Rb5Ag3 (P3m1)

This crystal was modelled from K5Ag3 (P3m1; itself made from K by substitution) by replacing K by Rb.

The geometry is from PBE (VASP, 450 eV cutoff) under symmetry constraints. Values from the machine-learned potential PET-OMat-S follow a separate relaxation.

Computing times, on virtual CPUs of a shared server
Method | k-points | One run
PBE (VASP) | 10×10×2 | 3 min on 2 CPUs
PET-OMat-S | n/a | under 1 s on 1 CPU
One run is the wall time to compute the 8-atom cell from scratch, at fixed geometry with those k-points, plus any analysis of its bands, orbitals and charges, which differs between methods.

A machine-learned potential finds that this structure, once disturbed, distorts and gains at least 48 meV per atom. The density of states is a broadened average over interpolated bands, and can be 20% or more from the value at the Fermi level itself.

data_Rb5Ag3
_symmetry_space_group_name_H-M 'P3m1'
_symmetry_Int_Tables_number 156
_cell_length_a 4.867
_cell_length_b 4.867
_cell_length_c 23.204
_cell_angle_alpha 90
_cell_angle_beta 90
_cell_angle_gamma 120
loop_
_atom_site_label
_atom_site_fract_x
_atom_site_fract_y
_atom_site_fract_z
Rb1 0.3333 0.6667 0.0037
Rb2 0.6667 0.3333 0.3889
Rb3 0.3333 0.6667 0.2013
Rb4 0.3333 0.6667 0.5759
Rb5 0.6667 0.3333 0.8086
Ag1 0 0 0.1028
Ag2 0.3333 0.6667 0.7164
Ag3 0 0 0.7024

Property | Method and value
Formation energy (eV/atom) | PBE gives 0.095, PET-OMat-S gives 0.099
Volume per atom (Å³) | PBE gives 59.51, PET-OMat-S gives 59.00
Density of states at E_F (states/eV per atom) | PBE gives 0.55

It has no band gap in PBE.

At 0 K, PET-OMat-S finds a vibration that is very soft or unstable. In PBE it is unstable against its elements.